Computed properties of Mg2CdHgTe4 (Pm)

The starting structure is that of CdTe (Cmc2_1), with 1/2 of the Cd replaced by Mg and 1/4 of the Cd replaced by Hg in one ordered arrangement.

Method
PBEsol: plane-wave DFT (GPAW), gave the structure
HSE06@PBE: hybrid DFT (GPAW), at the PBEsol geometry
PET-MAD-S 1.6: machine-learned potential, relaxed for itself

Computing times, on virtual CPUs of a shared Intel Xeon server
Method | k-points | One run
PBEsol (GPAW) | 4×6×3 | 2.5 min on 2 CPUs
LAK (VASP) | 4×6×3 | not given
HSE06@PBE (GPAW) | 2×3×2 | 95 s on 2 CPUs
PET-MAD-S 1.6 | n/a | under 1 s on 1 CPU
One run is the wall time to compute the 8-atom cell from scratch, at fixed geometry with those k-points, plus any analysis of its bands, orbitals and charges, which differs between methods.

Spin-orbit coupling is left out of the properties listed below, though the crystal holds Hg and Te.

Structure
The crystal is monoclinic (Pm). Its primitive cell in JSON:
{"lattice_angstrom": [[-7.4552, 0.0, -0.0001], [0.0, -4.5775, 0.0], [0.0001, 0.0, 7.9169]], "species": ["Mg", "Mg", "Cd", "Te", "Te", "Te", "Te", "Hg"], "fractional": [[0.0036, 0.5, 0.6663], [0.0026, 0.0, 0.167], [0.4979, 0.5, 0.333], [0.122, 0.5, 0.3329], [0.628, 0.5, 0.6651], [0.12, 0.0, 0.8334], [0.6272, 0.0, 0.1687], [0.4987, 0.0, 0.8337]]}

Properties
Property | PBEsol | HSE06@PBE | PET-MAD-S 1.6
Band gap (eV) | 0.76 | 1.52 | n/a
Formation energy (eV/atom) | −0.539 | n/a | −0.739
Volume per atom (Å³) | 33.77 | n/a | 34.60
Bulk modulus (GPa) | n/a | n/a | 37

In PBEsol the gap is direct; the valence edge is mainly Te p. Local-orbital PBEsol in the program CP2K has no result, as it failed a test of convergence.

Stability
At 0 K, PET-MAD-S 1.6 finds no imaginary vibration in a supercell of 64 atoms.